Relaxed structures: CuInS2

Biaxial strain was applied to CuInS2 in the (001) plane. Positive strain is tensile. The atoms and the rest of the lattice relaxed, so that the only stress is the imposed one.

CuInS2 (P-4m2), relaxed in LDA (ABINIT):
{"group": "P-4m2", "cell": {"a": 3.86, "c": 5.398}, "sites": [["Cu", "1a", 0, 0, 0], ["In", "1c", 0.5, 0.5, 0.5], ["S", "2g", 0, 0.5, 0.2163]]}

CuInS2 (P-4m2), relaxed in r2SCAN+D3(BJ) (GPAW):
{"group": "P-4m2", "cell": {"a": 3.916, "c": 5.464}, "sites": [["Cu", "1a", 0, 0, 0], ["In", "1c", 0.5, 0.5, 0.5], ["S", "2g", 0, 0.5, 0.2226]]}

CuInS2 (P-4m2), -1.6% biaxial strain in the (001) plane, relaxed in HSE06 (VASP):
{"group": "P-4m2", "cell": {"a": 3.881, "c": 5.633}, "sites": [["Cu", "1a", 0, 0, 0], ["In", "1c", 0.5, 0.5, 0.5], ["S", "2g", 0, 0.5, 0.2291]]}

CuInS2 (P-4m2), -1.6% biaxial strain in the (001) plane, relaxed in PBEsol (VASP):
{"group": "P-4m2", "cell": {"a": 3.844, "c": 5.566}, "sites": [["Cu", "1a", 0, 0, 0], ["In", "1c", 0.5, 0.5, 0.5], ["S", "2g", 0, 0.5, 0.2193]]}

CuInS2 (P-4m2), -1.6% biaxial strain in the (001) plane, relaxed in r2SCAN (VASP):
{"group": "P-4m2", "cell": {"a": 3.869, "c": 5.603}, "sites": [["Cu", "1a", 0, 0, 0], ["In", "1c", 0.5, 0.5, 0.5], ["S", "2g", 0, 0.5, 0.2231]]}

CuInS2 (P-4m2), -1.6% biaxial strain in the (001) plane, relaxed in LDA (ABINIT):
{"group": "P-4m2", "cell": {"a": 3.798, "c": 5.513}, "sites": [["Cu", "1a", 0, 0, 0], ["In", "1c", 0.5, 0.5, 0.5], ["S", "2g", 0, 0.5, 0.2174]]}

CuInS2 (P-4m2), -1.6% biaxial strain in the (001) plane, relaxed in r2SCAN+D3(BJ) (GPAW):
{"group": "P-4m2", "cell": {"a": 3.853, "c": 5.582}, "sites": [["Cu", "1a", 0, 0, 0], ["In", "1c", 0.5, 0.5, 0.5], ["S", "2g", 0, 0.5, 0.2235]]}

CuInS2 (P-4m2), -1.6% biaxial strain in the (001) plane, relaxed in rMS-RPBEl (VASP):
{"group": "P-4m2", "cell": {"a": 3.894, "c": 5.649}, "sites": [["Cu", "1a", 0, 0, 0], ["In", "1c", 0.5, 0.5, 0.5], ["S", "2g", 0, 0.5, 0.2227]]}

CuInS2 (P-4m2), -0.8% biaxial strain in the (001) plane, relaxed in HSE06 (VASP):
{"group": "P-4m2", "cell": {"a": 3.913, "c": 5.578}, "sites": [["Cu", "1a", 0, 0, 0], ["In", "1c", 0.5, 0.5, 0.5], ["S", "2g", 0, 0.5, 0.2288]]}

CuInS2 (P-4m2), -0.8% biaxial strain in the (001) plane, relaxed in PBEsol (VASP):
{"group": "P-4m2", "cell": {"a": 3.875, "c": 5.508}, "sites": [["Cu", "1a", 0, 0, 0], ["In", "1c", 0.5, 0.5, 0.5], ["S", "2g", 0, 0.5, 0.2188]]}

CuInS2 (P-4m2), -0.8% biaxial strain in the (001) plane, relaxed in r2SCAN (VASP):
{"group": "P-4m2", "cell": {"a": 3.9, "c": 5.546}, "sites": [["Cu", "1a", 0, 0, 0], ["In", "1c", 0.5, 0.5, 0.5], ["S", "2g", 0, 0.5, 0.2227]]}

CuInS2 (P-4m2), -0.8% biaxial strain in the (001) plane, relaxed in LDA (ABINIT):
{"group": "P-4m2", "cell": {"a": 3.829, "c": 5.456}, "sites": [["Cu", "1a", 0, 0, 0], ["In", "1c", 0.5, 0.5, 0.5], ["S", "2g", 0, 0.5, 0.2169]]}

CuInS2 (P-4m2), -0.8% biaxial strain in the (001) plane, relaxed in r2SCAN+D3(BJ) (GPAW):
{"group": "P-4m2", "cell": {"a": 3.885, "c": 5.523}, "sites": [["Cu", "1a", 0, 0, 0], ["In", "1c", 0.5, 0.5, 0.5], ["S", "2g", 0, 0.5, 0.2231]]}

CuInS2 (P-4m2), -0.8% biaxial strain in the (001) plane, relaxed in rMS-RPBEl (VASP):
{"group": "P-4m2", "cell": {"a": 3.925, "c": 5.595}, "sites": [["Cu", "1a", 0, 0, 0], ["In", "1c", 0.5, 0.5, 0.5], ["S", "2g", 0, 0.5, 0.2224]]}

CuInS2 (P-4m2), +0.8% biaxial strain in the (001) plane, relaxed in HSE06 (VASP):
{"group": "P-4m2", "cell": {"a": 3.976, "c": 5.455}, "sites": [["Cu", "1a", 0, 0, 0], ["In", "1c", 0.5, 0.5, 0.5], ["S", "2g", 0, 0.5, 0.2279]]}

CuInS2 (P-4m2), +0.8% biaxial strain in the (001) plane, relaxed in PBEsol (VASP):
{"group": "P-4m2", "cell": {"a": 3.938, "c": 5.391}, "sites": [["Cu", "1a", 0, 0, 0], ["In", "1c", 0.5, 0.5, 0.5], ["S", "2g", 0, 0.5, 0.2176]]}

CuInS2 (P-4m2), +0.8% biaxial strain in the (001) plane, relaxed in r2SCAN (VASP):
{"group": "P-4m2", "cell": {"a": 3.963, "c": 5.429}, "sites": [["Cu", "1a", 0, 0, 0], ["In", "1c", 0.5, 0.5, 0.5], ["S", "2g", 0, 0.5, 0.2218]]}

CuInS2 (P-4m2), +0.8% biaxial strain in the (001) plane, relaxed in LDA (ABINIT):
{"group": "P-4m2", "cell": {"a": 3.89, "c": 5.339}, "sites": [["Cu", "1a", 0, 0, 0], ["In", "1c", 0.5, 0.5, 0.5], ["S", "2g", 0, 0.5, 0.2157]]}

CuInS2 (P-4m2), +0.8% biaxial strain in the (001) plane, relaxed in r2SCAN+D3(BJ) (GPAW):
{"group": "P-4m2", "cell": {"a": 3.947, "c": 5.404}, "sites": [["Cu", "1a", 0, 0, 0], ["In", "1c", 0.5, 0.5, 0.5], ["S", "2g", 0, 0.5, 0.2222]]}

CuInS2 (P-4m2), +0.8% biaxial strain in the (001) plane, relaxed in rMS-RPBEl (VASP):
{"group": "P-4m2", "cell": {"a": 3.989, "c": 5.482}, "sites": [["Cu", "1a", 0, 0, 0], ["In", "1c", 0.5, 0.5, 0.5], ["S", "2g", 0, 0.5, 0.2215]]}

CuInS2 (P-4m2), +1.6% biaxial strain in the (001) plane, relaxed in HSE06 (VASP):
{"group": "P-4m2", "cell": {"a": 4.007, "c": 5.407}, "sites": [["Cu", "1a", 0, 0, 0], ["In", "1c", 0.5, 0.5, 0.5], ["S", "2g", 0, 0.5, 0.2277]]}

CuInS2 (P-4m2), +1.6% biaxial strain in the (001) plane, relaxed in PBEsol (VASP):
{"group": "P-4m2", "cell": {"a": 3.969, "c": 5.332}, "sites": [["Cu", "1a", 0, 0, 0], ["In", "1c", 0.5, 0.5, 0.5], ["S", "2g", 0, 0.5, 0.217]]}

CuInS2 (P-4m2), +1.6% biaxial strain in the (001) plane, relaxed in r2SCAN (VASP):
{"group": "P-4m2", "cell": {"a": 3.995, "c": 5.369}, "sites": [["Cu", "1a", 0, 0, 0], ["In", "1c", 0.5, 0.5, 0.5], ["S", "2g", 0, 0.5, 0.2213]]}

CuInS2 (P-4m2), +1.6% biaxial strain in the (001) plane, relaxed in LDA (ABINIT):
{"group": "P-4m2", "cell": {"a": 3.921, "c": 5.281}, "sites": [["Cu", "1a", 0, 0, 0], ["In", "1c", 0.5, 0.5, 0.5], ["S", "2g", 0, 0.5, 0.2151]]}

CuInS2 (P-4m2), +1.6% biaxial strain in the (001) plane, relaxed in r2SCAN+D3(BJ) (GPAW):
{"group": "P-4m2", "cell": {"a": 3.979, "c": 5.344}, "sites": [["Cu", "1a", 0, 0, 0], ["In", "1c", 0.5, 0.5, 0.5], ["S", "2g", 0, 0.5, 0.2217]]}

CuInS2 (P-4m2), +1.6% biaxial strain in the (001) plane, relaxed in rMS-RPBEl (VASP):
{"group": "P-4m2", "cell": {"a": 4.02, "c": 5.423}, "sites": [["Cu", "1a", 0, 0, 0], ["In", "1c", 0.5, 0.5, 0.5], ["S", "2g", 0, 0.5, 0.2211]]}

CuInS2 (P-4m2), +1.6% biaxial strain in the (001) plane, other dimensions held, relaxed in HSE06 (VASP):
{"group": "P-4m2", "cell": {"a": 4.007, "c": 5.516}, "sites": [["Cu", "1a", 0, 0, 0], ["In", "1c", 0.5, 0.5, 0.5], ["S", "2g", 0, 0.5, 0.2297]]}

CuInS2 (P-4m2), +1.6% biaxial strain in the (001) plane, other dimensions held, relaxed in PBEsol (VASP):
{"group": "P-4m2", "cell": {"a": 3.969, "c": 5.451}, "sites": [["Cu", "1a", 0, 0, 0], ["In", "1c", 0.5, 0.5, 0.5], ["S", "2g", 0, 0.5, 0.2186]]}

CuInS2 (P-4m2), +1.6% biaxial strain in the (001) plane, other dimensions held, relaxed in r2SCAN (VASP):
{"group": "P-4m2", "cell": {"a": 3.995, "c": 5.488}, "sites": [["Cu", "1a", 0, 0, 0], ["In", "1c", 0.5, 0.5, 0.5], ["S", "2g", 0, 0.5, 0.2231]]}

CuInS2 (P-4m2), +1.6% biaxial strain in the (001) plane, other dimensions held, relaxed in LDA (ABINIT):
{"group": "P-4m2", "cell": {"a": 3.921, "c": 5.398}, "sites": [["Cu", "1a", 0, 0, 0], ["In", "1c", 0.5, 0.5, 0.5], ["S", "2g", 0, 0.5, 0.2165]]}

CuInS2 (P-4m2), +1.6% biaxial strain in the (001) plane, other dimensions held, relaxed in r2SCAN+D3(BJ) (GPAW):
{"group": "P-4m2", "cell": {"a": 3.979, "c": 5.464}, "sites": [["Cu", "1a", 0, 0, 0], ["In", "1c", 0.5, 0.5, 0.5], ["S", "2g", 0, 0.5, 0.2234]]}

CuInS2 (P-4m2), +1.6% biaxial strain in the (001) plane, other dimensions held, relaxed in rMS-RPBEl (VASP):
{"group": "P-4m2", "cell": {"a": 4.02, "c": 5.544}, "sites": [["Cu", "1a", 0, 0, 0], ["In", "1c", 0.5, 0.5, 0.5], ["S", "2g", 0, 0.5, 0.2229]]}
